Computed properties of CoPt2In3 (P-3m1)

This crystal was modelled from CoNi2Al3 (P-3m1; itself made from NiAl by substitution) by replacing Al by In, then replacing Ni by Pt.

PBEsol: plane-wave DFT (VASP), gave the structure
HSE06: hybrid DFT (our DFT code), at the PBEsol geometry
PET-OMat-S: machine-learned potential, relaxed for itself

Computing times, on virtual CPUs of a shared AMD EPYC server
Method | k-points | One run
PBEsol (VASP) | 11×11×8 | not given
MS1 (VASP) | 11×11×8 | not given
r2SCAN (our DFT code) | 11×11×8 | 93 s on 1 CPU
HSE06 (our DFT code) | 9×9×7 | 79 s on 12 CPUs
HSEsol (our DFT code) | 9×9×7 | 75 s on 12 CPUs
PET-OMat-S | n/a | under 1 s on 1 CPU
PBEsol+DMFT (w2dynamics) | 12×12×8 | not given
One run is the wall time to compute the 6-atom cell from scratch, at fixed geometry with those k-points, plus any analysis of its bands, orbitals and charges, which differs between methods. DMFT's k-points and times are for primitive cells, which can have fewer atoms, and one run covers its bands and all the iterations of its loop.

The anisotropy is the energy with the spins across an axis, as a mean over such directions, less that with them along it. Here that axis is the crystal's main axis of symmetry. It is the spin-orbit part alone, with no dipolar or shape energy, for a perfectly ordered crystal at 0 K, from the magnetic force theorem on a finer k-mesh than the one listed (in the first method, 16×16×12). In tests on 17 metals, PBEsol gave the measured sign for 16, but came within a factor of two for only 10. HSE06 tends to make a metal's bands too wide and its moments too large, so a GGA is often nearer to measurement. The spins were started parallel, and another order may lie lower.

The crystal is trigonal (P-3m1). Its primitive cell in POSCAR format:
CoPt2In3
1.0
4.5453 0 0
-2.2727 3.9364 0
0 0 5.6253
In Co Pt
3 1 2
Direct
0.6667 0.3333 0.8285
0 0 0.5
0.3333 0.6667 0.1715
0 0 0
0.3333 0.6667 0.6909
0.6667 0.3333 0.3091

At 0 K, PBEsol in our DFT code finds it unstable against strain, though r2SCAN in our DFT code finds no imaginary vibration at the zone centre.

Formation energy (eV/atom): PBEsol gives −0.204, PET-OMat-S gives −0.196
Spin moment per atom (μB): PBEsol gives 0.19, HSE06 gives 0.32
Volume per atom (Å³): PBEsol gives 16.77, PET-OMat-S gives 17.68
Magnetocrystalline anisotropy (positive for an easy axis), in meV/atom: PBEsol gives −0.014

It has no band gap in PBEsol. It has none in HSE06 or HSEsol either. Dynamical mean-field theory (PBEsol+DMFT in w2dynamics; U = 7.3 eV and J = 0.88 eV on Co d) describes the paramagnet at 600 K. Such results depend on U and J. The paramagnet is a metal whose quasiparticles are damped, so its mass enhancement is rough. It has a mass enhancement of 2.9 and unscreened d moments of up to 1.1 μB.